Crystal record: Rh3Co2 (Cmmm)

The starting structure is a calculated one from the Alexandria database (agm003193462).

Our DFT code relaxed the cell in PBEsol, with our DFT code's soft PAW datasets, plane waves to 420 eV, Gaussian smearing of 0.1 eV. A copy was also relaxed with the hybrid HSE06 (our DFT code) and the machine-learned potential PET-OMat-S.

Computing times, on virtual CPUs of a shared AMD EPYC server
Method | k-points | One run
PBEsol (our DFT code) | 10×10×14 | 1.7 min on 1 CPU
r2SCAN (our DFT code) | 10×10×14 | 92 s on 1 CPU
HSE06 (our DFT code) | 8×8×11 | 82 s on 12 CPUs
PET-OMat-S | n/a | under 1 s on 1 CPU
PBEsol+DMFT (w2dynamics) | 14×10×10 | not given
One run is the wall time to compute the 5-atom cell from scratch, at fixed geometry with those k-points, plus any analysis of its bands, orbitals and charges, which differs between methods. DMFT's k-points and times are for primitive cells, which can have fewer atoms, and one run covers its bands and all the iterations of its loop.

HSE06 tends to make a metal's bands too wide and its moments too large, so a GGA is often nearer to measurement. The density of states is a broadened average over interpolated bands, and can be 20% or more from the value at the Fermi level itself. Bulk Rh3Co2 was computed with parallel spins. At its relaxed geometry under PBEsol, the lower of two antiparallel starts ends within 15 meV per magnetic atom, so the true order is left open.

The crystal is orthorhombic (Cmmm). Its primitive cell in POSCAR format:
Rh3Co2
1.0
1.95 -6.1367 0
1.95 6.1367 0
0 0 2.6042
Co Rh
2 3
Direct
0.7975 0.2025 0
0.2025 0.7975 0
0 0 0
0.6125 0.3875 0.5
0.3875 0.6125 0.5

Formation energy (eV/atom): PBEsol gives 0.086, PET-OMat-S gives 0.064
Spin moment per atom (μB): PBEsol gives 0.87, HSE06 gives 1.51
Volume per atom (Å³): PBEsol gives 12.47, PET-OMat-S gives 13.00
Bulk modulus (GPa): PBEsol gives 255, PET-OMat-S gives 184
Density of states at E_F (states/eV per atom): PBEsol gives 1.33, HSE06 gives 0.60
Shear modulus (GPa): PBEsol gives 126, PET-OMat-S gives 104

It has no band gap in PBEsol, and the states at the Fermi level are mainly Rh d and Co d. It has none in HSE06 either. RPA@PBEsol in the program VASP has no result, as its orbitals don't keep the cell's spin state. Dynamical mean-field theory (PBEsol+DMFT in w2dynamics; U = 7.3 eV and J = 0.88 eV on Co d; U = 4.5 eV and J = 0.67 eV on Rh d) describes the paramagnet at 600 K. Such results depend on U and J. The paramagnet is a Fermi liquid. It has a mass enhancement of 1.9 and unscreened d moments of up to 0.9 μB.

At 0 K, PBEsol finds no imaginary vibration at the zone centre. In PBEsol it is unstable against its elements.